Crystal record: MnIr3Ga4 (Im-3m)

MnIr3Ga4 was built from CoGa (Pm-3m) by replacing 75% of the Co by Ir in an ordered pattern, then replacing Co by Mn.

We optimised the atoms and lattice with plane-wave r2SCAN in VASP, keeping the symmetry. We then ran LDA (GPAW) on the result. For comparison we relaxed it with PBEsol (VASP) and the machine-learned potential PET-OMat-S.

Computing times, on virtual CPUs of a shared Intel Xeon server
Method | k-points | One run
r2SCAN (VASP) | 9×9×9 | not given
r2SCAN (GPAW) | 9×9×9 | 3.1 min on 8 CPUs
PBEsol (VASP) | 9×9×9 | not given
LDA (GPAW) | 9×9×9 | 4.4 min on 2 CPUs
PET-OMat-S | n/a | under 1 s on 1 CPU
PBEsol+DMFT (w2dynamics) | 14×14×14 | not given
One run is the wall time to compute the 8-atom cell from scratch, at fixed geometry with those k-points, plus any analysis of its bands, orbitals and charges, which differs between methods. DMFT's k-points and times are for primitive cells, which can have fewer atoms, and one run covers its bands and all the iterations of its loop.

r2SCAN tends to overstate a metal's moments. The formation energy's elemental references include antiferromagnetic fcc Mn. The density of states is a broadened average over interpolated bands, and can be 20% or more from the value at the Fermi level itself. Bulk MnIr3Ga4 was computed with parallel spins. At its relaxed geometry under PBEsol, one antiparallel start ends about 20 meV per magnetic atom lower, so the moment, gap and stability given are not the ground state's. That test may not hold for r2SCAN, which finds much larger moments.

The crystal is cubic, Im-3m (No. 229), with a = 6.064 Å. Its sites are Ir 6b (0, 0, 1/2); Mn 2a (0, 0, 0); Ga 8c (1/4, 1/4, 1/4).

Property | r2SCAN | PBEsol | PET-OMat-S | LDA
Formation energy (eV/atom) | −0.326 | −0.310 | −0.291 | n/a
Spin moment per atom (μB) | 0.35 | 0.13 | n/a | 0.13
Volume per atom (Å³) | 13.94 | 13.43 | 13.89 | n/a
Bulk modulus (GPa) | n/a | n/a | 166 | n/a
Density of states at E_F (states/eV per atom) | 0.57 | 0.53 | n/a | 0.56

It has no band gap in r2SCAN, and the states at the Fermi level are mainly Ir d and Mn d. Dynamical mean-field theory (PBEsol+DMFT in w2dynamics; U = 6 eV and J = 0.76 eV on Mn d) describes the paramagnet at 600 K. Such results depend on U and J. The paramagnet is a metal whose quasiparticles are damped, so its mass enhancement is rough. It has a mass enhancement of 2.2 and unscreened d moments of up to 1.7 μB.

At 0 K, PET-OMat-S finds no imaginary vibration in a supercell of 64 atoms.